Relaxed structures: Ga7AlP4As4

The amount of Cd in Ga7AlP4As4 was varied, by putting it in place of one Ga atom (site 2 of 7) in cells of 48 and 16 atoms. In each cell the atoms and the lattice relaxed.

Cd substituting for Ga (site 2 of 7) in Ga7AlP4As4 (R3m), 4.76% Cd, relaxed in r2SCAN:
48
Lattice="-5.9027 3.4079 0.0003 -5.9029 -3.4083 0.0001 -1.9684 1.1364 25.8424" pbc="T T T"
As -7.948 0.045 2.294
As -3.857 0.045 2.294
As -5.902 3.318 2.294
Ga -7.87 2.272 3.232
Ga -3.935 2.272 3.232
Cd -5.902 -1.137 3.328
As -7.871 2.272 5.695
As -3.936 2.272 5.695
As -5.904 -1.136 5.883
Al -9.827 1.129 6.603
Al -5.903 1.15 6.604
Al -1.98 1.13 6.603
P -9.823 1.127 8.98
P -1.985 1.127 8.98
P -5.904 1.155 8.98
Ga -11.807 0.009 9.735
Ga -7.864 -0.004 9.734
Ga -3.944 -0.004 9.735
As -11.806 0.005 12.188
As -7.867 -0.002 12.187
As -3.941 -0.002 12.188
Ga -5.904 -1.136 13.044
Ga -7.871 2.272 13.03
Ga -3.936 2.272 13.03
P -5.904 -1.135 15.403
P -7.871 2.272 15.394
P -3.935 2.273 15.394
Ga -9.838 1.136 16.152
Ga -5.902 1.138 16.152
Ga -1.969 1.134 16.152
P -9.839 1.136 18.52
P -5.902 1.137 18.52
P -1.968 1.134 18.52
Ga -7.87 0 19.264
Ga -3.936 0 19.275
Ga -5.903 3.408 19.275
As -7.871 0 21.711
As -3.936 0 21.728
As -5.903 3.408 21.728
Ga -9.832 -1.133 22.575
Ga -5.909 -1.133 22.575
Ga -7.871 2.265 22.575
P -9.824 -1.128 24.933
P -5.917 -1.128 24.933
P -7.871 2.256 24.933
Ga -9.859 1.148 25.698
Ga -5.882 1.148 25.697
Ga -7.871 4.52 25.697

Cd substituting for Ga (site 2 of 7) in Ga7AlP4As4 (R3m), 4.76% Cd, relaxed in PBEsol:
48
Lattice="-5.8899 3.4005 0.0003 -5.8902 -3.4011 0.0002 -1.9643 1.1341 25.7931" pbc="T T T"
As -7.92 0.038 2.29
As -3.86 0.038 2.289
As -5.889 3.323 2.289
Ga -7.853 2.267 3.219
Ga -3.926 2.267 3.219
Cd -5.889 -1.134 3.324
As -7.854 2.267 5.677
As -3.928 2.268 5.677
As -5.891 -1.133 5.864
Al -9.803 1.125 6.594
Al -1.979 1.126 6.594
Al -5.891 1.151 6.594
P -9.802 1.125 8.967
P -1.98 1.125 8.967
P -5.891 1.153 8.967
Ga -11.781 0.009 9.716
Ga -7.846 -0.005 9.715
Ga -3.936 -0.004 9.716
As -11.781 0.006 12.166
As -7.849 -0.003 12.165
As -3.933 -0.003 12.166
Ga -5.891 -1.133 13.025
Ga -7.854 2.267 13.009
Ga -3.927 2.268 13.009
P -9.817 -1.133 15.368
P -5.892 -1.133 15.379
P -7.854 2.267 15.368
Ga -9.817 1.133 16.122
Ga -5.89 1.136 16.122
Ga -1.966 1.132 16.121
P -9.818 1.134 18.484
P -5.889 1.135 18.484
P -1.964 1.132 18.484
Ga -7.854 0 19.224
Ga -3.927 0 19.236
Ga -5.89 3.401 19.236
As -7.854 0 21.666
As -3.927 0 21.684
As -5.89 3.401 21.684
Ga -9.811 -1.13 22.534
Ga -5.897 -1.13 22.534
Ga -7.854 2.26 22.534
P -9.803 -1.126 24.886
P -5.905 -1.126 24.886
P -7.854 2.251 24.886
Ga -9.837 1.145 25.646
Ga -5.87 1.145 25.646
Ga -7.854 4.511 25.646

Cd substituting for Ga (site 2 of 7) in Ga7AlP4As4 (R3m), 14.3% Cd, spin-polarized, relaxed in r2SCAN:
16
Lattice="-3.9245 0 0 -1.9622 3.3987 0 0 2.2658 -26.3671" pbc="T T T"
As -3.924 2.266 -24.255
Cd -3.924 4.532 -22.887
As -3.924 4.532 -20.31
Al -1.962 3.399 -19.46
P -1.962 3.399 -17.078
Ga -3.924 2.266 -16.323
As -3.924 2.266 -13.865
Ga -1.962 1.133 -13.005
P -1.962 1.133 -10.643
Ga -1.962 3.399 -9.884
P -1.962 3.399 -7.516
Ga -3.924 2.266 -6.761
As -3.924 2.266 -4.309
Ga -1.962 1.133 -3.453
P -1.962 1.133 -1.092
Ga -1.962 3.399 -0.321

Cd substituting for Ga (site 2 of 7) in Ga7AlP4As4 (R3m), 14.3% Cd, spin-polarized, relaxed in PBEsol:
16
Lattice="-3.9146 0 0 -1.9573 3.3901 0 0 2.2601 -26.2961" pbc="T T T"
As -3.915 2.26 -24.174
Cd -3.915 4.52 -22.838
As -3.915 4.52 -20.278
Al -1.957 3.39 -19.415
P -1.957 3.39 -17.038
Ga -3.915 2.26 -16.287
As -3.915 2.26 -13.834
Ga -1.957 1.13 -12.967
P -1.957 1.13 -10.612
Ga -1.957 3.39 -9.855
P -1.957 3.39 -7.494
Ga -3.915 2.26 -6.74
As -3.915 2.26 -4.294
Ga -1.957 1.13 -3.432
P -1.957 1.13 -1.079
Ga -1.957 3.39 -0.309
